Trigonal SnPb2CGe2 from first principles

SnPb2CGe2 was derived from SnSi2CGe2 (P3m1; itself made from SiGe by substitution) by replacing Si by Pb.

Method
The geometry is from rev-vdW-DF2 (Quantum ESPRESSO, 60 Ry cutoff) under symmetry constraints.

Computing times, on virtual CPUs of a shared server
Method | k-points | One run
rev-vdW-DF2 (Quantum ESPRESSO) | 11×11×3 | 9.4 min on 8 CPUs
r2SCAN+rVV10 (VASP) | 11×11×3 | not given
One run is the wall time to compute the 6-atom cell from scratch, at fixed geometry with those k-points, plus any analysis of its bands, orbitals and charges, which differs between methods.

An atom moved by 1.1 Å as the cell relaxed, so its bonds may not be those that it was built with. A machine-learned potential finds that this structure, once disturbed, distorts and gains at least 120 meV per atom. The density of states is a broadened average over interpolated bands, and can be 20% or more from the value at the Fermi level itself. The formation energy's elemental references include diamond-cubic C.

Properties
Formation energy (eV/atom): rev-vdW-DF2 gives 0.714
Volume per atom (Å³): rev-vdW-DF2 gives 25.34
Density of states at E_F (states/eV per atom): rev-vdW-DF2 gives 0.41

It has no band gap in rev-vdW-DF2.

Stability
In rev-vdW-DF2 it is unstable against its elements.

Structure
data_SnPb2CGe2
_symmetry_space_group_name_H-M 'P3m1'
_symmetry_Int_Tables_number 156
_cell_length_a 3.653
_cell_length_b 3.653
_cell_length_c 13.157
_cell_angle_alpha 90
_cell_angle_beta 90
_cell_angle_gamma 120
loop_
_atom_site_label
_atom_site_fract_x
_atom_site_fract_y
_atom_site_fract_z
C1 0.3333 0.6667 0.4353
Pb1 0 0 0.9733
Pb2 0.6667 0.3333 0.3648
Ge1 0.6667 0.3333 0.1479
Ge2 0 0 0.7314
Sn1 0.3333 0.6667 0.5974